Relaxed structures: YRh

In YRh, every Y atom was replaced by Sc, Ti or Zr. Each began in the structure of YRh, and the atoms and the lattice relaxed within its symmetry.

YRh (Pm-3m), relaxed in r2SCAN (our DFT code):
{"group": "Pm-3m", "cell": {"a": 3.415}, "sites": [["Rh", "1a", 0, 0, 0], ["Y", "1b", 0.5, 0.5, 0.5]]}

ScRh (Pm-3m), relaxed in SCAN (VASP):
{"group": "Pm-3m", "cell": {"a": 3.195}, "sites": [["Rh", "1a", 0, 0, 0], ["Sc", "1b", 0.5, 0.5, 0.5]]}

TiRh (Pm-3m), unstable to distortion according to a learned potential, relaxed in SCAN (VASP):
{"group": "Pm-3m", "cell": {"a": 3.083}, "sites": [["Rh", "1a", 0, 0, 0], ["Ti", "1b", 0.5, 0.5, 0.5]]}

ZrRh (Pm-3m), unstable to distortion according to a learned potential, relaxed in r2SCAN (our DFT code):
{"group": "Pm-3m", "cell": {"a": 3.279}, "sites": [["Rh", "1a", 0, 0, 0], ["Zr", "1b", 0.5, 0.5, 0.5]]}

ZrRh (Pm-3m), unstable to distortion according to a learned potential, relaxed in SCAN (VASP):
{"group": "Pm-3m", "cell": {"a": 3.267}, "sites": [["Rh", "1a", 0, 0, 0], ["Zr", "1b", 0.5, 0.5, 0.5]]}

ScRh (Pm-3m), held on the lattice of YRh, relaxed in r2SCAN (our DFT code):
{"group": "Pm-3m", "cell": {"a": 3.415}, "sites": [["Rh", "1a", 0, 0, 0], ["Sc", "1b", 0.5, 0.5, 0.5]]}

ScRh (Pm-3m), held on the lattice of YRh, relaxed in PBEsol (VASP):
{"group": "Pm-3m", "cell": {"a": 3.381}, "sites": [["Rh", "1a", 0, 0, 0], ["Sc", "1b", 0.5, 0.5, 0.5]]}

ScRh (Pm-3m), held on the lattice of YRh, relaxed in LDA (our DFT code):
{"group": "Pm-3m", "cell": {"a": 3.35}, "sites": [["Rh", "1a", 0, 0, 0], ["Sc", "1b", 0.5, 0.5, 0.5]]}

ScRh (Pm-3m), held on the lattice of YRh, relaxed in SCAN (VASP):
{"group": "Pm-3m", "cell": {"a": 3.41}, "sites": [["Rh", "1a", 0, 0, 0], ["Sc", "1b", 0.5, 0.5, 0.5]]}
